Crystal record: MgRh2Si (Cmcm)

The starting structure is a calculated one from the Alexandria database (agm002286156).

How was it computed?
We optimised the atoms and lattice with plane-wave r2SCAN in our DFT code, keeping the symmetry. We then ran the hybrid HSE06 (our DFT code) on the result. For comparison we relaxed it with PBEsol (our DFT code) and the machine-learned potential PET-OMat-S.

Computing times, on virtual CPUs of a shared AMD EPYC server
Method | k-points | One run
r2SCAN (our DFT code) | 14×14×6 | 2.3 min on 1 CPU
r2SCAN (VASP) | 14×14×6 | not given
PBEsol (our DFT code) | 14×14×6 | 2.1 min on 1 CPU
r2SCAN+rVV10 (our DFT code) | 14×14×6 | 81 s on 2 CPUs
MGGAC (VASP) | 14×14×6 | not given
HSE06 (our DFT code) | 13×13×6 | 41 s on 16 CPUs
HISS (our DFT code) | 13×13×6 | 46 s on 16 CPUs
PET-OMat-S | n/a | under 1 s on 1 CPU
PBEsol+DMFT (w2dynamics) | 12×12×6 | not given
One run is the wall time to compute the 8-atom cell from scratch, at fixed geometry with those k-points, plus any analysis of its bands, orbitals and charges, which differs between methods. DMFT's k-points and times are for primitive cells, which can have fewer atoms, and one run covers its bands and all the iterations of its loop.

HSE06 tends to make a metal's bands too wide and its moments too large, so a GGA is often nearer to measurement. The density of states is a broadened average over interpolated bands, and can be 20% or more from the value at the Fermi level itself.

Where are the atoms?
The crystal is orthorhombic (Cmcm). Its primitive cell in extended XYZ format, in Å:
8
Lattice="1.4946 -5.4805 0 1.4946 5.4805 0 0 0 6.9619" pbc="T T T"
Mg 1.495 -5.223 1.74
Mg 1.495 5.223 5.221
Si 1.495 2.864 1.74
Si 1.495 -2.864 5.221
Rh 1.495 -1.51 0.217
Rh 1.495 1.51 6.745
Rh 1.495 1.51 3.698
Rh 1.495 -1.51 3.264

What does the calculation predict?
Property | Method and value
Formation energy (eV/atom) | r2SCAN gives −0.755, PBEsol gives −0.743, PET-OMat-S gives −0.731
Volume per atom (Å³) | r2SCAN gives 14.26, PBEsol gives 14.09, PET-OMat-S gives 14.55
Bulk modulus (GPa) | PBEsol gives 155, PET-OMat-S gives 135
Density of states at E_F (states/eV per atom) | r2SCAN gives 0.46, HSE06 gives 0.35, PBEsol gives 0.50
Shear modulus (GPa) | PBEsol gives 72, PET-OMat-S gives 62
Debye temperature from elasticity (K) | PBEsol gives 424, PET-OMat-S gives 395

It has no band gap in r2SCAN, and the states at the Fermi level are mainly Rh d. It has none in HSE06 or HISS either. Dynamical mean-field theory (PBEsol+DMFT in w2dynamics; U = 4.5 eV and J = 0.67 eV on Rh d) describes the paramagnet at 600 K. Such results depend on U and J. The paramagnet is a Fermi liquid. It has a mass enhancement of 1.1 and no large unscreened d moment.

What is known of its stability?
At 0 K, PBEsol finds no imaginary vibration at the zone centre.